Relaxed structures: Nb3CN2

Films of Nb3CN2 with (001) faces were cut to different thicknesses. Each has the bulk's composition, and bare surfaces. Indices refer to the conventional cell of the ordered crystal (Immm). On the cubic axes of the simpler crystal in which C and N aren't told apart, (001) is of the type {110}. The in-plane lattice was held at the bulk's, and all atoms relaxed.

The (001) surface of Nb3CN2 (Immm), 4.7 Å film, relaxed in PBEsol (Quantum ESPRESSO):
6
Lattice="4.3891 0 0 0 3.1057 0 0 0 16.1809" pbc="T T F"
N 0 0 6.569
Nb 2.195 0 6.69
Nb 0 1.553 8.09
C 2.195 1.553 8.09
Nb 2.195 0 9.491
N 0 0 9.612

The (001) surface of Nb3CN2 (Immm), 9.4 Å film, relaxed in PBEsol (Quantum ESPRESSO):
12
Lattice="4.3891 0 0 0 3.1057 0 0 0 20.8859" pbc="T T F"
N 0 0 6.577
Nb 2.195 0 6.716
Nb 0 1.553 8.038
C 2.195 1.553 8.045
Nb 2.195 0 9.585
N 0 0 9.73
N 2.195 1.553 11.156
Nb 0 1.553 11.3
C 0 0 12.841
Nb 2.195 0 12.848
Nb 0 1.553 14.17
N 2.195 1.553 14.309

The (001) surface of Nb3CN2 (Immm), 14.1 Å film, relaxed in PBEsol (Quantum ESPRESSO):
18
Lattice="4.3891 0 0 0 3.1057 0 0 0 25.591" pbc="T T F"
N 0 0 6.573
Nb 2.195 0 6.712
Nb 0 1.553 8.019
C 2.195 1.553 8.054
Nb 2.195 0 9.589
N 0 0 9.683
N 2.195 1.553 11.185
Nb 0 1.553 11.308
C 0 0 12.795
Nb 2.195 0 12.795
Nb 0 1.553 14.283
N 2.195 1.553 14.406
N 0 0 15.908
Nb 2.195 0 16.002
C 2.195 1.553 17.537
Nb 0 1.553 17.572
Nb 2.195 0 18.879
N 0 0 19.018

The (001) surface of Nb3CN2 (Immm), 18.8 Å film, relaxed in PBEsol (Quantum ESPRESSO):
24
Lattice="4.3891 0 0 0 3.1057 0 0 0 30.296" pbc="T T F"
N 0 0 6.566
Nb 2.195 0 6.713
Nb 0 1.553 8.013
C 2.195 1.553 8.053
Nb 2.195 0 9.592
N 0 0 9.684
N 2.195 1.553 11.173
Nb 0 1.553 11.303
C 0 0 12.806
Nb 2.195 0 12.789
Nb 0 1.553 14.297
N 2.195 1.553 14.371
N 0 0 15.925
Nb 2.195 0 15.999
Nb 0 1.553 17.507
C 2.195 1.553 17.49
Nb 2.195 0 18.993
N 0 0 19.123
N 2.195 1.553 20.612
Nb 0 1.553 20.705
C 0 0 22.243
Nb 2.195 0 22.283
Nb 0 1.553 23.583
N 2.195 1.553 23.73
